Relaxed structures: C

In strained C, one C atom in 32 was replaced by B, N or O. All runs used one cell of 32 atoms, in which the atoms and the lattice normal to the strained plane relaxed.

C (I41/amd), under -1% of biaxial strain in the (001) plane, relaxed in PBEsol (VASP):
{"group": "I4_1/amd", "origin": 2, "cell": {"a": 2.49, "c": 3.566}, "sites": [["C", "4b", 0, 0.25, 0.375]]}

B substituting for C in C (I41/amd), under -1% of biaxial strain in the (001) plane, 1 in 32, relaxed in PBEsol (VASP):
{"group": "I-42m", "cell": {"a": 7.042, "c": 7.173}, "sites": [["B", "2a", 0, 0, 0], ["C", "2b", 0, 0, 0.5], ["C", "4c", 0, 0.5, 0], ["C", "8i", 0.1243, 0.1243, 0.6251], ["C", "8i", 0.1283, 0.1283, 0.1291], ["C", "8i", 0.2497, 0.2497, 0.5004], ["C", "16j", 0.0008, 0.2506, 0.2508], ["C", "16j", 0.1241, 0.3748, 0.8759]]}

N substituting for C in C (I41/amd), under -1% of biaxial strain in the (001) plane, 1 in 32, relaxed in PBEsol (VASP):
{"group": "I-42m", "cell": {"a": 7.042, "c": 7.162}, "sites": [["C", "2b", 0, 0, 0.5], ["C", "4c", 0, 0.5, 0], ["C", "8i", 0.1251, 0.1251, 0.6254], ["C", "8i", 0.128, 0.128, 0.1288], ["C", "8i", 0.2496, 0.2496, 0.9995], ["C", "16j", 0.0003, 0.2498, 0.7501], ["C", "16j", 0.1248, 0.3745, 0.8751], ["N", "2a", 0, 0, 0]]}

O substituting for C in C (I41/amd), under -1% of biaxial strain in the (001) plane, 1 in 32, relaxed in PBEsol (VASP):
{"group": "I-42m", "cell": {"a": 7.042, "c": 7.213}, "sites": [["C", "2b", 0, 0, 0.5], ["C", "4c", 0, 0.5, 0], ["C", "8i", 0.1238, 0.1238, 0.6248], ["C", "8i", 0.1387, 0.1387, 0.1403], ["C", "8i", 0.2497, 0.2497, 0.5014], ["C", "16j", 0.0014, 0.2511, 0.2515], ["C", "16j", 0.1231, 0.3746, 0.8767], ["O", "2a", 0, 0, 0]]}
